Relaxed structures: Mg2ZnSi3N6

Films of Mg2ZnSi3N6 with (010) faces were cut to different thicknesses. Each has the bulk's composition, and bare surfaces. Indices refer to the conventional cell of the ordered crystal (Cm). On the hexagonal axes of the simpler crystal in which Mg and Zn aren't told apart, (010) is of the type {11-20}. The in-plane lattice was held at the bulk's, and all atoms relaxed.

Mg2ZnSi3N6 (Cm), relaxed in PBE:
{"group": "Cm", "cell": {"a": 5.344, "b": 9.255, "c": 5.604, "beta": 108.55}, "sites": [["Mg", "4b", 0.3247, 0.3332, 0.9734], ["N", "2a", 0.4362, 0.5, 0.815], ["N", "2a", 0.4585, 0, 0.3765], ["N", "4b", 0.4395, 0.1673, 0.8151], ["N", "4b", 0.4598, 0.3334, 0.3791], ["Si", "2a", 0.3338, 0.5, 0.5046], ["Si", "4b", 0.3354, 0.1669, 0.5047], ["Zn", "2a", 0.3204, 0, 0.9619]]}

The (010) surface of Mg2ZnSi3N6 (Cm), 4.6 Å film, relaxed in PBE:
12
Lattice="5.6043 -0.0001 0 -1.7004 5.0669 0 0 0 16.0663" pbc="T T F"
N 4.305 0.708 6.224
Mg 4.608 2.654 6.469
N 0.923 3.365 6.638
Si 1.227 5.028 6.706
Zn 5.377 0.124 8.033
N 1.846 0.817 8.033
Si 1.84 2.706 8.033
N 3.463 3.231 8.033
N 0.923 3.365 9.428
Si 1.227 5.028 9.36
Mg 4.608 2.654 9.597
N 4.305 0.708 9.842

The (010) surface of Mg2ZnSi3N6 (Cm), 9.2 Å film, relaxed in PBE:
24
Lattice="5.6043 -0.0001 0 -1.7004 5.0669 0 0 0 20.6522" pbc="T T F"
N 4.23 0.648 6.087
Mg 4.599 2.573 6.368
N 0.833 3.373 6.809
Si 1.213 5.033 6.781
Zn 5.372 0.096 7.862
N 3.481 3.207 7.88
Si 1.891 2.683 8.006
N 1.862 0.803 8.056
N 4.396 0.705 9.492
Mg 4.586 2.704 9.501
Si 2.815 0.164 9.585
N 1.074 3.332 9.62
N 1.924 0.799 11.033
Si 1.965 2.697 11.067
Mg 5.436 0.17 11.151
N 3.546 3.238 11.16
Si 2.741 0.15 12.647
N 1.012 3.337 12.596
N 4.331 0.674 12.772
Zn 4.522 2.629 12.791
N 1.683 0.84 13.844
Si 2.063 2.499 13.871
Mg 5.449 0.039 14.284
N 3.38 3.182 14.566

The (010) surface of Mg2ZnSi3N6 (Cm), 13.8 Å film, relaxed in PBE:
36
Lattice="5.6043 -0.0001 0 -1.7004 5.0669 0 0 0 25.2381" pbc="T T F"
N 4.14 0.615 6.048
Mg 4.543 2.535 6.318
N 0.758 3.347 6.845
Si 1.149 5.007 6.798
Zn 5.324 0.066 7.804
N 3.433 3.186 7.817
Si 1.853 2.668 8.019
N 1.817 0.786 8.093
N 4.373 0.701 9.425
Mg 4.595 2.692 9.399
Si 2.808 0.152 9.605
N 1.069 3.327 9.648
Mg 5.478 0.153 11.024
N 3.587 3.243 11.027
N 1.945 0.809 11.112
Si 2.01 2.726 11.098
Si 2.861 0.169 12.619
N 4.432 0.697 12.619
Zn 4.591 2.664 12.619
N 1.108 3.339 12.619
N 1.945 0.809 14.126
Si 2.01 2.726 14.141
Mg 5.478 0.153 14.214
N 3.587 3.243 14.212
Si 2.808 0.152 15.633
N 1.069 3.327 15.59
N 4.373 0.701 15.813
Mg 4.595 2.692 15.839
N 1.817 0.786 17.145
Si 1.853 2.668 17.219
Zn 5.324 0.066 17.434
N 3.433 3.186 17.421
N 0.758 3.347 18.393
Si 1.149 5.007 18.44
Mg 4.543 2.535 18.92
N 4.14 0.615 19.19
